Relaxed structures: TeSe5

The amount of Br in TeSe5 was varied, by putting it in place of one Se atom (site 5 of 5) in cells of 30, 12 and 6 atoms. In each cell the atoms and the lattice relaxed.

TeSe5 (P1), relaxed in PBEsol (GPAW):
6
Lattice="4.0722 -0.0026 0.0136 2.0195 -3.49 -5.2603 2.0138 3.5143 -5.2791" pbc="T T T"
Se 5.109 0.098 -8.751
Se 3.532 0.894 -6.98
Se 3.568 -0.87 -5.262
Te 5.507 2.56 -5.258
Se 5.063 -0.036 -3.508
Se 3.571 0.919 -1.821

Br substituting for Se (site 5 of 5) in TeSe5 (P1), 4% Br, relaxed in PBEsol (GPAW):
30
Lattice="6.1188 3.5214 -5.2603 -6.1684 -3.5291 -5.321 -8.1457 6.9658 -0.0288" pbc="T T T"
Se -3.063 0.031 -8.791
Se -5.13 3.385 -8.801
Se -1.063 3.404 -8.832
Se -7.152 7.002 -8.827
Se -4.701 8.18 -7.293
Se -6.656 4.308 -7.169
Se -2.525 4.385 -7.17
Se -10.606 4.356 -7.146
Se 1.488 4.424 -7.075
Se -4.614 0.815 -7.007
Se -0.55 0.873 -7.015
Br -4.667 6.235 -5.567
Se -4.623 -0.965 -5.313
Se -8.712 -0.933 -5.324
Te -10.81 2.48 -5.319
Te -6.71 2.468 -5.264
Te 1.439 2.527 -5.255
Te -2.602 2.574 -5.28
Se -8.709 6.065 -5.321
Se -0.49 6.069 -5.292
Te -2.641 9.436 -5.241
Se -9.192 3.626 -3.588
Se -3.104 -0.084 -3.515
Se -5.073 3.569 -3.505
Se -0.975 3.588 -3.48
Se -7.207 6.902 -3.528
Se -2.791 7.003 -3.308
Se -0.493 0.881 -1.798
Se -6.629 4.319 -1.737
Se -2.542 4.409 -1.707

Br substituting for Se (site 5 of 5) in TeSe5 (P1), 10% Br, relaxed in PBEsol (GPAW):
12
Lattice="-2.1573 -3.5429 -5.2643 -1.9777 3.5108 -5.3183 8.2541 0.2057 0.0099" pbc="T T T"
Se 1.008 0.057 -8.77
Se -3.074 0.159 -8.843
Se 3.589 1.441 -7.254
Se -0.508 0.818 -6.988
Br 3.529 -0.679 -5.597
Se -0.561 -0.917 -5.253
Te 5.689 2.803 -5.298
Te 1.507 2.489 -5.241
Se 1.113 -0.082 -3.478
Se 5.317 0.126 -3.15
Se 3.49 0.85 -1.78
Se -0.33 0.928 -1.841

Br substituting for Se (site 5 of 5) in TeSe5 (P1), 20% Br, relaxed in PBEsol (GPAW):
6
Lattice="4.2794 0.1582 0.0409 1.958 -3.4821 -5.324 2.2448 3.5683 -5.2673" pbc="T T T"
Se 5.179 0.214 -8.858
Se 3.712 1.197 -7.197
Br 3.549 -0.782 -5.507
Te 5.901 2.634 -5.176
Se 1.322 0.008 -3.105
Se 3.786 0.907 -1.801
